Cubic Ca2MnTeO6 from first principles

This crystal was built from Ba2CuTeO6 (I4/m) by replacing Cu by Mn, then replacing Ba by Ca.

Structure relaxed by HSE06 in our DFT code. Also run on that structure: rVV10+SOC (VASP). Relaxed separately: r2SCAN (our DFT code).

Computing times, on virtual CPUs of a shared AMD EPYC server
Method | k-points | One run
HSE06 (our DFT code) | 6×6×6 | 64 s on 6 CPUs
r2SCAN (our DFT code) | 6×6×6 | 49 s on 1 CPU
rVV10+SOC (VASP) | 6×6×6 | not given
SCAN (VASP) | 6×6×6 | not given
HSE12 (our DFT code) | 3×3×3 | 47 s on 1 CPU
PBEsol+DMFT (w2dynamics) | 12×12×12 | not given
One run is the wall time to compute the 10-atom cell from scratch, at fixed geometry with those k-points, plus any analysis of its bands, orbitals and charges, which differs between methods. Semilocal runs correct the energies, forces and stresses of HSE12 (our DFT code) for a coarse k-mesh, and a single run's time leaves them out. DMFT's k-points and times are for primitive cells, which can have fewer atoms, and one run covers its bands and all the iterations of its loop.

A machine-learned potential finds that this structure, once disturbed, distorts and gains at least 140 meV per atom. The formation energy's elemental references include antiferromagnetic fcc Mn. Bulk Ca2MnTeO6 was computed with parallel spins. At its relaxed geometry under PBEsol, the lower of two antiparallel starts ends about 220 meV per magnetic atom lower, so the moment, gap and stability given are not the ground state's. A review of the runs doubts the highest phonon at Γ from PBEsol (our DFT code), as the k-mesh, or the interpolation on it, may be too coarse.

Property | HSE06 | r2SCAN | rVV10+SOC
Band gap (eV) | 2.03 | 0.38 | 0.00
Formation energy (eV/atom) | −2.047 | −2.198 | n/a
Spin moment per atom (μB) | 0.50 | 0.50 | 0.50
Volume per atom (Å³) | 12.49 | 12.46 | n/a
Harmonic-mean electron mass (m_e) | n/a | 0.354 | n/a
Highest TO phonon at Γ (cm⁻¹) | 812 | 747 | n/a

SCAN in the program VASP disagrees on the spin moment per atom, giving 0.22 μB. The hybrid HSE12 in our DFT code disagrees on the band gap, giving 2.77 eV. Dynamical mean-field theory (PBEsol+DMFT in w2dynamics; U = 6.8 eV and J = 0.76 eV on Mn d; a static U of 8 eV on O p and 2 eV on Te p) describes the paramagnet at 600 K. Such results depend on U and J, and a gap is typically 0.6 eV off. The paramagnet is an insulator, whose states are 65% Mn d just below the gap and 1% just above. It has a gap of about 2.1 eV and unscreened d moments of up to 4.7 μB.

At 0 K, HSE06 finds it unstable in this magnetic order.

The crystal is cubic (Fm-3m). Its primitive cell in POSCAR format:
Ca2MnTeO6
1.0
-2.8057 2.8057 3.9678
2.8057 -2.8057 3.9678
2.8057 2.8057 -3.9678
O Mn Te Ca
6 1 1 2
Direct
0.2613 0.2613 0
0.7387 0.7387 0
0.2613 0.2613 0.5225
0.7387 0.7387 0.4775
0.2613 0.7387 0
0.7387 0.2613 0
0 0 0
0.5 0.5 0
0.75 0.25 0.5
0.25 0.75 0.5